Relaxed structures: Co3Cu2

Films of Co3Cu2 with (001) faces were cut to different thicknesses. Each has the bulk's composition, and bare surfaces. Indices refer to the conventional cell of the ordered crystal (Immm). On the cubic axes of the simpler crystal in which Co and Cu aren't told apart, (001) is of the type {110}. The in-plane lattice was held at the bulk's, and all atoms relaxed.

Co3Cu2 (Immm), spin-polarized, relaxed in PBE (VASP):
{"group": "Immm", "cell": {"a": 2.509, "b": 3.567, "c": 12.656}, "sites": [["Co", "2c", 0, 0, 0.5], ["Co", "4i", 0, 0, 0.0934], ["Cu", "4i", 0, 0, 0.3007]]}

The (001) surface of Co3Cu2 (Immm), 6.3 Å film, spin-polarized, relaxed in PBE (VASP):
5
Lattice="3.5674 0 0 0 2.5087 0 0 0 18.0437" pbc="T T F"
Cu 0 0 6.54
Co 1.784 1.254 7.812
Co 0 0 9.022
Co 1.784 1.254 10.231
Cu 0 0 11.504

The (001) surface of Co3Cu2 (Immm), 12.6 Å film, spin-polarized, relaxed in PBE (VASP):
10
Lattice="3.5674 0 0 0 2.5087 0 0 0 24.3646" pbc="T T F"
Cu 0 0 6.538
Co 1.784 1.254 7.808
Co 0 0 9.026
Co 1.784 1.254 10.2
Cu 0 0 11.537
Cu 1.784 1.254 12.828
Co 0 0 14.165
Co 1.784 1.254 15.339
Co 0 0 16.556
Cu 1.784 1.254 17.827

The (001) surface of Co3Cu2 (Immm), 19.0 Å film, spin-polarized, relaxed in PBE (VASP):
15
Lattice="3.5674 0 0 0 2.5087 0 0 0 30.6855" pbc="T T F"
Cu 0 0 6.521
Co 1.784 1.254 7.793
Co 0 0 9.014
Co 1.784 1.254 10.185
Cu 0 0 11.531
Cu 1.784 1.254 12.819
Co 0 0 14.159
Co 1.784 1.254 15.343
Co 0 0 16.526
Cu 1.784 1.254 17.866
Cu 0 0 19.154
Co 1.784 1.254 20.5
Co 0 0 21.672
Co 1.784 1.254 22.893
Cu 0 0 24.164
